Relaxed structures: CdSn3Se4

Films of CdSn3Se4 with (10-10) faces were cut to different thicknesses. Each has the bulk's composition, and bare surfaces. Indices refer to the conventional cell of the ordered crystal (R-3m). On the cubic axes of the simpler crystal in which Cd and Sn aren't told apart, (10-10) is of the type {211}. The in-plane lattice was held at the bulk's, and all atoms relaxed.

The (10-10) surface of CdSn3Se4 (R-3m), 3.6 Å film, relaxed in PBEsol:
24
Lattice="4.1711 0 0 0 40.3722 0 0 0 15.4082" pbc="T T F"
Sn 0 17.481 5.861
Se 2.086 19.467 6.031
Sn 2.086 2.583 6.252
Sn 2.086 23.028 6.825
Sn 2.086 33.829 6.809
Se 0 31.863 6.885
Se 2.086 28.599 7.2
Se 2.086 4.757 7.64
Se 2.086 16.511 7.619
Cd 2.086 39.811 7.594
Se 0 1.186 7.7
Sn 0 6.729 7.704
Se 0 12.271 7.708
Cd 0 26.915 7.704
Se 2.086 8.701 7.768
Cd 2.086 14.018 7.814
Se 2.086 37.319 7.789
Se 2.086 25.23 8.208
Se 0 21.966 8.523
Sn 2.086 20 8.6
Sn 2.086 30.801 8.583
Sn 2.086 10.874 9.156
Se 2.086 34.363 9.377
Sn 0 36.348 9.548

The (10-10) surface of CdSn3Se4 (R-3m), 6.0 Å film, relaxed in PBEsol:
40
Lattice="4.1711 0 0 0 40.3722 0 0 0 17.8164" pbc="T T F"
Sn 2.086 23.028 5.973
Se 2.086 8.171 6.369
Se 2.086 39.293 6.644
Se 2.086 29.118 6.807
Sn 2.086 32.645 6.8
Sn 0 37.448 6.923
Se 2.086 17.963 7.103
Se 2.086 25.362 7.115
Se 0 21.687 7.342
Sn 0 6.752 7.406
Cd 0 27.692 7.417
Sn 2.086 4.139 7.505
Se 0 12.798 7.581
Se 2.086 35.027 7.901
Se 0 2.412 8.219
Cd 2.086 14.247 8.165
Sn 2.086 10.429 8.253
Sn 0 16.767 8.396
Se 0 31.712 8.425
Cd 2.086 0 8.908
Sn 2.086 20.186 8.908
Se 0 8.66 9.392
Sn 0 23.605 9.42
Sn 2.086 29.944 9.563
Se 0 37.96 9.598
Cd 2.086 26.125 9.652
Se 2.086 5.345 9.916
Se 0 27.574 10.236
Sn 2.086 36.233 10.311
Cd 0 12.68 10.399
Sn 0 33.62 10.41
Se 0 18.685 10.474
Se 2.086 15.01 10.701
Se 2.086 22.409 10.714
Sn 0 2.924 10.894
Sn 2.086 7.727 11.017
Se 2.086 11.254 11.01
Se 2.086 1.079 11.172
Se 2.086 32.201 11.447
Sn 2.086 17.344 11.843
